Relaxed structures: Ga3AsP2O12

Biaxial strain was applied to Ga3AsP2O12 in the (100) plane. Positive strain is tensile. Indices refer to the conventional cell of the ordered crystal (C2). On the hexagonal axes of the simpler crystal in which As and P aren't told apart, (100) is of the type {10-10}. The atoms and the rest of the lattice relaxed, so that the only stress is the imposed one.

Ga3AsP2O12 (C2), -0.8% biaxial strain in the (100) plane, relaxed in r2SCAN:
{"group": "C2", "cell": {"a": 8.688, "b": 4.857, "c": 11.11, "beta": 90.17}, "sites": [["As", "2a", 0, 0.4467, 0], ["Ga", "2b", 0, 0.4527, 0.5], ["Ga", "4c", 0.2269, 0.7741, 0.1706], ["O", "4c", 0.0405, 0.6458, 0.1198], ["O", "4c", 0.0735, 0.6644, 0.6231], ["O", "4c", 0.1463, 0.2392, 0.96], ["O", "4c", 0.1538, 0.2419, 0.4387], ["O", "4c", 0.2084, 0.0813, 0.6971], ["O", "4c", 0.2104, 0.1269, 0.2235], ["P", "4c", 0.2298, 0.7769, 0.6638]]}

Ga3AsP2O12 (C2), -0.8% biaxial strain in the (100) plane, relaxed in PBEsol:
{"group": "C2", "cell": {"a": 8.707, "b": 4.873, "c": 11.137, "beta": 90.17}, "sites": [["As", "2a", 0, 0.448, 0], ["Ga", "2b", 0, 0.4535, 0.5], ["Ga", "4c", 0.2272, 0.7738, 0.1705], ["O", "4c", 0.0395, 0.647, 0.1209], ["O", "4c", 0.0732, 0.6644, 0.6235], ["O", "4c", 0.147, 0.2386, 0.9608], ["O", "4c", 0.1535, 0.2407, 0.4393], ["O", "4c", 0.2085, 0.0815, 0.697], ["O", "4c", 0.2096, 0.1269, 0.2229], ["P", "4c", 0.2303, 0.7763, 0.6638]]}

Ga3AsP2O12 (C2), +0.8% biaxial strain in the (100) plane, relaxed in r2SCAN:
{"group": "C2", "cell": {"a": 8.574, "b": 4.935, "c": 11.289, "beta": 90.03}, "sites": [["As", "2a", 0, 0.4533, 0], ["Ga", "2b", 0, 0.4594, 0.5], ["Ga", "4c", 0.2275, 0.7726, 0.1719], ["O", "4c", 0.0396, 0.6471, 0.1189], ["O", "4c", 0.0711, 0.663, 0.624], ["O", "4c", 0.1486, 0.2498, 0.9603], ["O", "4c", 0.1556, 0.251, 0.4394], ["O", "4c", 0.2059, 0.0702, 0.702], ["O", "4c", 0.2069, 0.1161, 0.2286], ["P", "4c", 0.2294, 0.774, 0.6644]]}

Ga3AsP2O12 (C2), +0.8% biaxial strain in the (100) plane, relaxed in PBEsol:
{"group": "C2", "cell": {"a": 8.595, "b": 4.951, "c": 11.317, "beta": 90.01}, "sites": [["As", "2a", 0, 0.4546, 0], ["Ga", "2b", 0, 0.4603, 0.5], ["Ga", "4c", 0.2278, 0.7723, 0.1718], ["O", "4c", 0.0387, 0.6483, 0.1199], ["O", "4c", 0.0707, 0.663, 0.6243], ["O", "4c", 0.1493, 0.2494, 0.961], ["O", "4c", 0.1552, 0.25, 0.4399], ["O", "4c", 0.2058, 0.0703, 0.7019], ["O", "4c", 0.2062, 0.1159, 0.2281], ["P", "4c", 0.2299, 0.7734, 0.6644]]}

Ga3AsP2O12 (C2), +1.6% biaxial strain in the (100) plane, relaxed in r2SCAN:
{"group": "C2", "cell": {"a": 8.525, "b": 4.974, "c": 11.379, "beta": 90.08}, "sites": [["As", "2a", 0, 0.5434, 0], ["Ga", "2b", 0, 0.537, 0.5], ["Ga", "4c", 0.2278, 0.2283, 0.8276], ["O", "4c", 0.0394, 0.3521, 0.8816], ["O", "4c", 0.0702, 0.3371, 0.3759], ["O", "4c", 0.1495, 0.7451, 0.0398], ["O", "4c", 0.1559, 0.7448, 0.5607], ["O", "4c", 0.2051, 0.9354, 0.2955], ["O", "4c", 0.2057, 0.8895, 0.7689], ["P", "4c", 0.2294, 0.2275, 0.3353]]}

Ga3AsP2O12 (C2), +1.6% biaxial strain in the (100) plane, relaxed in PBEsol:
{"group": "C2", "cell": {"a": 8.548, "b": 4.991, "c": 11.407, "beta": 90.09}, "sites": [["As", "2a", 0, 0.5422, 0], ["Ga", "2b", 0, 0.5361, 0.5], ["Ga", "4c", 0.2281, 0.2286, 0.8277], ["O", "4c", 0.0384, 0.3511, 0.8806], ["O", "4c", 0.0699, 0.337, 0.3757], ["O", "4c", 0.1502, 0.7455, 0.0391], ["O", "4c", 0.1555, 0.7457, 0.5603], ["O", "4c", 0.2049, 0.9353, 0.2956], ["O", "4c", 0.205, 0.8897, 0.7694], ["P", "4c", 0.2299, 0.228, 0.3353]]}

Ga3AsP2O12 (C2), +1.6% biaxial strain in the (100) plane, other dimensions held, relaxed in r2SCAN:
{"group": "C2", "cell": {"a": 8.628, "b": 4.974, "c": 11.379, "beta": 90.11}, "sites": [["As", "2a", 0, 0.4567, 0], ["Ga", "2b", 0, 0.4621, 0.5], ["Ga", "4c", 0.2291, 0.7712, 0.1719], ["O", "4c", 0.0424, 0.6486, 0.1176], ["O", "4c", 0.0742, 0.6636, 0.6221], ["O", "4c", 0.1471, 0.255, 0.959], ["O", "4c", 0.1532, 0.2548, 0.4376], ["O", "4c", 0.2069, 0.0647, 0.7039], ["O", "4c", 0.2075, 0.1104, 0.2302], ["P", "4c", 0.231, 0.7723, 0.6644]]}

Ga3AsP2O12 (C2), +1.6% biaxial strain in the (100) plane, other dimensions held, relaxed in PBEsol:
{"group": "C2", "cell": {"a": 8.649, "b": 4.991, "c": 11.407, "beta": 90.11}, "sites": [["As", "2a", 0, 0.4579, 0], ["Ga", "2b", 0, 0.463, 0.5], ["Ga", "4c", 0.2294, 0.7709, 0.1718], ["O", "4c", 0.0414, 0.6497, 0.1186], ["O", "4c", 0.0739, 0.6638, 0.6224], ["O", "4c", 0.1478, 0.2545, 0.9597], ["O", "4c", 0.1527, 0.2538, 0.4381], ["O", "4c", 0.2067, 0.1102, 0.2297], ["O", "4c", 0.2068, 0.0648, 0.7038], ["P", "4c", 0.2315, 0.7718, 0.6645]]}
